Relaxed structures: Zr8Mo4CN3

In Zr8Mo4CN3, every Zr atom was replaced by Ti or Hf. Each began in the structure of Zr8Mo4CN3, and the atoms and the lattice relaxed within its symmetry.

Ti8Mo4CN3 (P-3m1), unstable to distortion according to a learned potential, relaxed in PBEsol:
{"group": "P-3m1", "cell": {"a": 2.898, "c": 28.272}, "sites": [["C", "1b", 0, 0, 0.5], ["Mo", "2d", "1/3", "2/3", 0.3736], ["Mo", "2d", "1/3", "2/3", 0.8755], ["N", "1a", 0, 0, 0], ["N", "2c", 0, 0, 0.2491], ["Ti", "2d", "1/3", "2/3", 0.0424], ["Ti", "2d", "1/3", "2/3", 0.2067], ["Ti", "2d", "1/3", "2/3", 0.5433], ["Ti", "2d", "1/3", "2/3", 0.7086]]}

Hf8Mo4CN3 (P-3m1), unstable to distortion according to a learned potential, relaxed in PBEsol:
{"group": "P-3m1", "cell": {"a": 3.109, "c": 29.111}, "sites": [["C", "1b", 0, 0, 0.5], ["Hf", "2d", "1/3", "2/3", 0.0459], ["Hf", "2d", "1/3", "2/3", 0.2033], ["Hf", "2d", "1/3", "2/3", 0.5461], ["Hf", "2d", "1/3", "2/3", 0.7051], ["Mo", "2d", "1/3", "2/3", 0.3737], ["Mo", "2d", "1/3", "2/3", 0.8754], ["N", "1a", 0, 0, 0], ["N", "2c", 0, 0, 0.2492]]}

Ti8Mo4CN3 (P-3m1), held on the lattice of Zr8Mo4CN3, relaxed in r2SCAN:
{"group": "P-3m1", "cell": {"a": 3.185, "c": 29.288}, "sites": [["C", "1b", 0, 0, 0.5], ["Mo", "2d", "1/3", "2/3", 0.3722], ["Mo", "2d", "1/3", "2/3", 0.8758], ["N", "1a", 0, 0, 0], ["N", "2c", 0, 0, 0.2484], ["Ti", "2d", "1/3", "2/3", 0.04], ["Ti", "2d", "1/3", "2/3", 0.2084], ["Ti", "2d", "1/3", "2/3", 0.5408], ["Ti", "2d", "1/3", "2/3", 0.7118]]}

Ti8Mo4CN3 (P-3m1), held on the lattice of Zr8Mo4CN3, relaxed in PBEsol:
{"group": "P-3m1", "cell": {"a": 3.142, "c": 29.284}, "sites": [["C", "1b", 0, 0, 0.5], ["Mo", "2d", "1/3", "2/3", 0.3722], ["Mo", "2d", "1/3", "2/3", 0.8757], ["N", "1a", 0, 0, 0], ["N", "2c", 0, 0, 0.2485], ["Ti", "2d", "1/3", "2/3", 0.0395], ["Ti", "2d", "1/3", "2/3", 0.209], ["Ti", "2d", "1/3", "2/3", 0.5406], ["Ti", "2d", "1/3", "2/3", 0.7121]]}
